Ge5C3 (Pmm2)

This crystal was modelled from Ge5Si3 (Pmm2; itself made from Ge by substitution) by replacing Si by C.

How was it computed?
PBEsol: plane-wave DFT (VASP), gave the structure
PET-MAD-S 1.6: machine-learned potential, relaxed for itself

Computing times, on virtual CPUs of a shared server
Method | k-points | One run
PBEsol (VASP) | 10×5×8 | 4.2 min on 1 CPU
TPSS (VASP) | 10×5×8 | 7.1 min on 1 CPU
PET-MAD-S 1.6 | n/a | under 1 s on 1 CPU
One run is the wall time to compute the 8-atom cell from scratch, at fixed geometry with those k-points, plus any analysis of its bands, orbitals and charges, which differs between methods.

The density of states is a broadened average over interpolated bands, and can be 20% or more from the value at the Fermi level itself. The formation energy's elemental references include diamond-cubic C.

What does the calculation predict?
Method | Formation energy (eV/atom) | Volume per atom (Å³) | Bulk modulus (GPa) | Density of states at E_F (states/eV per atom)
PBEsol | 0.501 | 14.06 | n/a | 0.11
PET-MAD-S 1.6 | 0.506 | 14.11 | 133 | n/a

It has no band gap in PBEsol. The tight-binding model GFN1-xTB disagrees on the volume per atom, giving 15.12 Å³.

What is known of its stability?
At 0 K, PET-MAD-S 1.6 finds no imaginary vibration in a supercell of 32 atoms. In PBEsol it is unstable against its elements.

Where are the atoms?
Orthorhombic, Pmm2 (No. 25), with a = 3.329 Å, b = 6.972 Å, c = 4.846 Å
C 2g (0, 0.274, 0.996), 1d (1/2, 1/2, 0.495)
Ge 2h (1/2, 0.284, 0.229), 1c (1/2, 0, 0.491), 1a (0, 0, 0.833), 1b (0, 1/2, 0.730)